Relaxed structures: Rb3CrH6

In Rb3CrH6, one Rb atom in 12 (12-fold site) was replaced by Sr or Cs. All runs used one cell of 40 atoms, in which the atoms and the lattice relaxed.

Rb3CrH6 (Fm-3m), spin-polarized, relaxed in r2SCAN (our DFT code):
{"group": "Fm-3m", "cell": {"a": 8.831}, "sites": [["Cr", "4b", 0, 0, 0.5], ["H", "24e", 0, 0, 0.3026], ["Rb", "4a", 0, 0, 0], ["Rb", "8c", 0.25, 0.25, 0.25]]}

Rb3CrH6 (Fm-3m), spin-polarized, relaxed in MS0 (VASP):
{"group": "Fm-3m", "cell": {"a": 8.86}, "sites": [["Cr", "4b", 0, 0, 0.5], ["H", "24e", 0, 0, 0.3029], ["Rb", "4a", 0, 0, 0], ["Rb", "8c", 0.25, 0.25, 0.25]]}

Rb3CrH6 (Fm-3m), spin-polarized, relaxed in r2SCAN+rVV10 (our DFT code):
{"group": "Fm-3m", "cell": {"a": 8.761}, "sites": [["Cr", "4b", 0, 0, 0.5], ["H", "24e", 0, 0, 0.3016], ["Rb", "4a", 0, 0, 0], ["Rb", "8c", 0.25, 0.25, 0.25]]}

Sr substituting for Rb (12-fold site) in Rb3CrH6 (Fm-3m), 1 in 12, spin-polarized, relaxed in r2SCAN (our DFT code):
{"group": "P-43m", "cell": {"a": 8.752}, "sites": [["Cr", "4e", 0.2647, 0.2647, 0.2647], ["H", "12i", 0.064, 0.2638, 0.2638], ["H", "12i", 0.2739, 0.2739, 0.4636], ["Rb", "1a", 0, 0, 0], ["Rb", "3c", 0, 0.5, 0.5], ["Rb", "3d", 0, 0, 0.5], ["Rb", "4e", 0.2397, 0.2397, 0.7603], ["Sr", "1b", 0.5, 0.5, 0.5]]}

Sr substituting for Rb (12-fold site) in Rb3CrH6 (Fm-3m), 1 in 12, spin-polarized, relaxed in PBEsol (our DFT code):
{"group": "P-43m", "cell": {"a": 8.627}, "sites": [["Cr", "4e", 0.2646, 0.2646, 0.2646], ["H", "12i", 0.0637, 0.2643, 0.2643], ["H", "12i", 0.2757, 0.2757, 0.4637], ["Rb", "1a", 0, 0, 0], ["Rb", "3c", 0, 0.5, 0.5], ["Rb", "3d", 0, 0, 0.5], ["Rb", "4e", 0.2402, 0.2402, 0.7598], ["Sr", "1b", 0.5, 0.5, 0.5]]}

Sr substituting for Rb (12-fold site) in Rb3CrH6 (Fm-3m), 1 in 12, spin-polarized, relaxed in MS0 (VASP):
{"group": "P-43m", "cell": {"a": 8.769}, "sites": [["Cr", "4e", 0.2648, 0.2648, 0.2648], ["H", "12i", 0.0648, 0.2642, 0.2642], ["H", "12i", 0.2733, 0.2733, 0.4631], ["Rb", "1a", 0, 0, 0], ["Rb", "3c", 0, 0.5, 0.5], ["Rb", "3d", 0, 0, 0.5], ["Rb", "4e", 0.2402, 0.2402, 0.7598], ["Sr", "1b", 0.5, 0.5, 0.5]]}

Sr substituting for Rb (12-fold site) in Rb3CrH6 (Fm-3m), 1 in 12, spin-polarized, relaxed in r2SCAN+rVV10 (our DFT code):
{"group": "P-43m", "cell": {"a": 8.664}, "sites": [["Cr", "4e", 0.2646, 0.2646, 0.2646], ["H", "12i", 0.0636, 0.2642, 0.2642], ["H", "12i", 0.2739, 0.2739, 0.4644], ["Rb", "1a", 0, 0, 0], ["Rb", "3c", 0, 0.5, 0.5], ["Rb", "3d", 0, 0, 0.5], ["Rb", "4e", 0.2392, 0.2392, 0.7608], ["Sr", "1b", 0.5, 0.5, 0.5]]}

Cs substituting for Rb (12-fold site) in Rb3CrH6 (Fm-3m), 1 in 12, spin-polarized, relaxed in r2SCAN (our DFT code):
{"group": "P-43m", "cell": {"a": 8.861}, "sites": [["Cr", "4e", 0.2477, 0.2477, 0.2477], ["Cs", "1b", 0.5, 0.5, 0.5], ["H", "12i", 0.0512, 0.2477, 0.2477], ["H", "12i", 0.2466, 0.2466, 0.4451], ["Rb", "1a", 0, 0, 0], ["Rb", "3c", 0, 0.5, 0.5], ["Rb", "3d", 0, 0, 0.5], ["Rb", "4e", 0.2505, 0.2505, 0.7495]]}

Cs substituting for Rb (12-fold site) in Rb3CrH6 (Fm-3m), 1 in 12, spin-polarized, relaxed in PBEsol (our DFT code):
{"group": "P-43m", "cell": {"a": 8.758}, "sites": [["Cr", "4e", 0.248, 0.248, 0.248], ["Cs", "1b", 0.5, 0.5, 0.5], ["H", "12i", 0.0509, 0.2478, 0.2478], ["H", "12i", 0.2469, 0.2469, 0.4459], ["Rb", "1a", 0, 0, 0], ["Rb", "3c", 0, 0.5, 0.5], ["Rb", "3d", 0, 0, 0.5], ["Rb", "4e", 0.2504, 0.2504, 0.7496]]}

Cs substituting for Rb (12-fold site) in Rb3CrH6 (Fm-3m), 1 in 12, spin-polarized, relaxed in MS0 (VASP):
{"group": "P-43m", "cell": {"a": 8.892}, "sites": [["Cr", "4e", 0.2467, 0.2467, 0.2467], ["Cs", "1b", 0.5, 0.5, 0.5], ["H", "12i", 0.0506, 0.247, 0.247], ["H", "12i", 0.246, 0.246, 0.4438], ["Rb", "1a", 0, 0, 0], ["Rb", "3c", 0, 0.5, 0.5], ["Rb", "3d", 0, 0, 0.5], ["Rb", "4e", 0.2506, 0.2506, 0.7494]]}

Cs substituting for Rb (12-fold site) in Rb3CrH6 (Fm-3m), 1 in 12, spin-polarized, relaxed in r2SCAN+rVV10 (our DFT code):
{"group": "P-43m", "cell": {"a": 8.788}, "sites": [["Cr", "4e", 0.2476, 0.2476, 0.2476], ["Cs", "1b", 0.5, 0.5, 0.5], ["H", "12i", 0.0499, 0.2476, 0.2476], ["H", "12i", 0.2465, 0.2465, 0.4461], ["Rb", "1a", 0, 0, 0], ["Rb", "3c", 0, 0.5, 0.5], ["Rb", "3d", 0, 0, 0.5], ["Rb", "4e", 0.2508, 0.2508, 0.7492]]}

Cs substituting for Rb (12-fold site) in Rb3CrH6 (Fm-3m), 1 in 12, spin-polarized, relaxed in HSE06 (our DFT code):
{"group": "P-43m", "cell": {"a": 8.892}, "sites": [["Cr", "4e", 0.2478, 0.2478, 0.2478], ["Cs", "1b", 0.5, 0.5, 0.5], ["H", "12i", 0.0515, 0.2479, 0.2479], ["H", "12i", 0.247, 0.247, 0.4451], ["Rb", "1a", 0, 0, 0], ["Rb", "3c", 0, 0.5, 0.5], ["Rb", "3d", 0, 0, 0.5], ["Rb", "4e", 0.2502, 0.2502, 0.7498]]}
